Relaxed structures: LiCu3Al4O8

In LiCu3Al4O8, one Al atom in 8 (site 1 of 3) was replaced by Zn, Ge or Pb. All runs used one cell of 32 atoms, in which the atoms and the lattice relaxed.

Zn substituting for Al (site 1 of 3) in LiCu3Al4O8 (C2), 1 in 8, spin-polarized, relaxed in PBEsol (VASP):
32
Lattice="5.349 -5.349 0.1636 5.298 5.298 0 -5.2252 -0.0727 6.2967" pbc="T T T"
Al 6.158 -4.463 0.191
O 6.438 -0.95 0.246
Li 9.58 -1.018 0.193
O 0.984 -0.882 0.233
O 1.381 1.839 1.39
O 6.642 1.774 1.435
Al 1.677 -1.785 1.588
O 3.442 -1.643 1.622
Al 7.114 -1.764 1.665
Cu 3.925 1.423 1.687
O 3.526 3.687 1.701
Cu 3.845 -3.475 2.102
O 0.789 -1.226 3.016
O 6.374 -1.05 3.091
Al -0.972 -1.07 3.189
Cu 1.432 1.334 3.189
Zn 4.402 -1.046 3.271
Cu 6.619 1.172 3.271
O -1.127 0.69 3.363
O 4.397 0.926 3.451
Cu 1.973 -1.603 4.44
O -1.512 -1.871 4.677
Cu 1.522 3.827 4.691
Al -1.686 1.579 4.79
O 3.804 -2.005 4.92
Al 3.684 1.666 4.877
O 1.938 1.282 4.988
O 1.923 -4.104 5.107
O -0.783 0.886 6.146
O -0.801 -4.307 6.296
Li -0.868 -1.165 6.349
Al 0.984 0.711 6.351

Ge substituting for Al (site 1 of 3) in LiCu3Al4O8 (C2), 1 in 8, relaxed in PBEsol (VASP):
32
Lattice="5.349 -5.349 0.0634 5.3389 5.3389 0 -5.3063 -0.0326 6.377" pbc="T T T"
Al 6.244 0.883 0.033
Li 4.345 4.318 0.029
O 1.067 -0.859 0.202
O 6.417 -0.881 0.247
O 1.416 1.847 1.38
O 6.828 1.837 1.391
Al 1.715 -1.751 1.589
Al 7.084 -1.77 1.627
Cu 3.887 -3.974 1.698
O 3.494 -1.513 1.741
Cu 3.909 1.653 1.677
O 3.49 3.782 1.743
O 0.784 -1.198 2.975
O 6.162 -1.158 3.035
Cu 1.368 -4.019 3.236
Al -0.972 -1.009 3.204
Ge 4.373 -1.014 3.236
Cu 1.325 1.287 3.204
O -1.161 0.746 3.434
O 4.228 0.776 3.438
O -1.519 -1.886 4.665
O 3.874 -1.893 4.732
Cu 1.691 3.871 4.732
Cu 1.413 -1.499 4.774
Al -1.713 1.677 4.82
Al 3.616 1.698 4.845
O 1.885 1.378 5.028
O 1.885 -3.898 5.081
O -0.834 -4.309 6.225
O -0.821 1.03 6.207
Al 0.931 -4.481 6.44
Li -0.983 -1.032 6.38

Pb substituting for Al (site 1 of 3) in LiCu3Al4O8 (C2), 1 in 8, spin-polarized, relaxed in PBEsol (VASP):
32
Lattice="5.3777 -5.3777 0.1834 5.4865 5.4865 0 -5.322 -0.1645 6.2647" pbc="T T T"
O 0.899 -0.856 0.231
O 6.579 -0.877 0.238
Li 9.783 -0.888 0.226
Al 6.178 -4.445 0.259
O 3.32 -1.879 1.309
O 6.676 1.874 1.419
O 1.442 1.954 1.381
Al 1.575 -1.875 1.512
Al 7.383 -1.706 1.588
Cu 4.188 1.539 1.696
O 3.761 3.759 1.677
Cu 3.78 -3.542 2.113
O 0.779 -1.296 3.007
O 6.803 -0.846 3.025
Al -0.998 -1.108 3.178
Cu 1.591 1.481 3.178
Pb 4.482 -1.006 3.27
O -1.186 0.669 3.349
Cu 6.814 1.326 3.27
O 4.642 1.315 3.515
Cu 1.946 -1.708 4.427
O -1.618 -1.835 4.679
Cu 1.649 4.078 4.661
Al -1.765 1.465 4.845
O 2.064 1.331 4.976
Al 3.781 1.895 4.952
O 1.876 -4.299 5.121
O 3.609 -2.168 5.231
O -0.746 0.789 6.126
O -0.876 -4.396 6.301
Li -0.887 -1.191 6.314
Al 1.043 0.69 6.281
